Relaxed structures: Ca2CdAs2

In Ca2CdAs2, a fraction x of the Cd atoms was replaced by Zn. Every composition used one cell of 10 atoms with 2 of these sites, and the atoms and the lattice relaxed.

Ca2CdAs2 (Cmc21), relaxed in LDA (VASP):
{"group": "Cmc2_1", "cell": {"a": 4.243, "b": 16.061, "c": 6.943}, "sites": [["As", "4a", 0, 0.1817, 0.2262], ["As", "4a", 0, 0.4345, 0.2165], ["Ca", "4a", 0, 0.0312, 0.002], ["Ca", "4a", 0, 0.1997, 0.6606], ["Cd", "4a", 0, 0.4011, 0.8354]]}

Ca2CdAs2 (Cmc21), relaxed in rev-vdW-DF2 (CP2K):
{"group": "Cmc2_1", "cell": {"a": 4.333, "b": 16.525, "c": 7.068}, "sites": [["As", "4a", 0, 0.1823, 0.2212], ["As", "4a", 0, 0.4346, 0.2185], ["Ca", "4a", 0, 0.0312, 0.0035], ["Ca", "4a", 0, 0.1989, 0.662], ["Cd", "4a", 0, 0.4, 0.8355]]}

Ca4ZnCdAs4 (Cm), relaxed in LDA (VASP):
{"group": "Cm", "cell": {"a": 15.812, "b": 4.184, "c": 6.937, "beta": 91.06}, "sites": [["As", "2a", 0.0625, 0.5, 0.2166], ["As", "2a", 0.1811, 0, 0.7316], ["As", "2a", 0.3274, 0.5, 0.2419], ["As", "2a", 0.4323, 0, 0.7017], ["Ca", "2a", 0.0277, 0, 0.4967], ["Ca", "2a", 0.2021, 0, 0.1651], ["Ca", "2a", 0.2987, 0.5, 0.6571], ["Ca", "2a", 0.4676, 0.5, 0.9979], ["Cd", "2a", 0.0966, 0.5, 0.836], ["Zn", "2a", 0.4041, 0, 0.3368]]}

Ca4ZnCdAs4 (Cm), relaxed in rev-vdW-DF2 (CP2K):
{"group": "Cm", "cell": {"a": 16.281, "b": 4.275, "c": 7.047, "beta": 90.98}, "sites": [["As", "2a", 0.0627, 0.5, 0.2186], ["As", "2a", 0.1817, 0, 0.7254], ["As", "2a", 0.3262, 0.5, 0.2369], ["As", "2a", 0.4325, 0, 0.7044], ["Ca", "2a", 0.0274, 0, 0.4983], ["Ca", "2a", 0.201, 0, 0.1673], ["Ca", "2a", 0.3001, 0.5, 0.6592], ["Ca", "2a", 0.4681, 0.5, 0.9999], ["Cd", "2a", 0.0982, 0.5, 0.836], ["Zn", "2a", 0.402, 0, 0.3354]]}

Ca2ZnAs2 (Cmc21), relaxed in PBEsol (our DFT code):
{"group": "Cmc2_1", "cell": {"a": 4.166, "b": 15.725, "c": 7.025}, "sites": [["As", "4a", 0, 0.1711, 0.248], ["As", "4a", 0, 0.4353, 0.2024], ["Ca", "4a", 0, 0.0293, 0.9925], ["Ca", "4a", 0, 0.204, 0.6611], ["Zn", "4a", 0, 0.4064, 0.8367]]}
